Crystal record: TaNbWSi6 (P2)

TaNbWSi6 was built from TaNbMoSi6 (P2; itself made from TaSi2 by substitution) by replacing Mo by W.

Method
The geometry is from PBE (420 eV cutoff) under symmetry constraints. Values from the machine-learned potential PET-OMat-S follow a separate relaxation.

Computing times, on virtual CPUs of a shared Intel Xeon (Granite Rapids) server
Method | k-points | One run
PBE | 8×5×7 | 1.7 min on 1 CPU
r2SCAN | 8×5×7 | 4 min on 2 CPUs
PET-OMat-S | n/a | under 1 s on 1 CPU
One run is the wall time to compute the 9-atom cell from scratch, at fixed geometry with those k-points, plus any analysis of its bands, orbitals and charges, which differs between methods.

The density of states is a broadened average over interpolated bands, and can be 20% or more from the value at the Fermi level itself.

Structure
data_TaNbWSi6
_symmetry_space_group_name_H-M 'P2'
_symmetry_Int_Tables_number 3
_cell_length_a 4.741
_cell_length_b 6.563
_cell_length_c 4.773
_cell_angle_alpha 90
_cell_angle_beta 119.77
_cell_angle_gamma 90
loop_
_atom_site_label
_atom_site_fract_x
_atom_site_fract_y
_atom_site_fract_z
Si1 0.16 0.9998 0.3218
Si2 0.8388 0.3316 0.1581
Si3 0.3188 0.6685 0.1569
Nb1 0 0.6657 0.5
W1 0.5 0.0008 0
Ta1 0.5 0.3335 0.5

Properties
Property | PBE | PET-OMat-S
Formation energy (eV/atom) | −0.437 | −0.428
Volume per atom (Å³) | 14.32 | 14.35
Bulk modulus (GPa) | n/a | 191
Density of states at E_F (states/eV per atom) | 0.30 | n/a

It has no band gap in PBE, and the states at the Fermi level are mainly Nb d, Ta d and W d.

Stability
At 0 K, PET-OMat-S finds no imaginary vibration in a supercell of 72 atoms.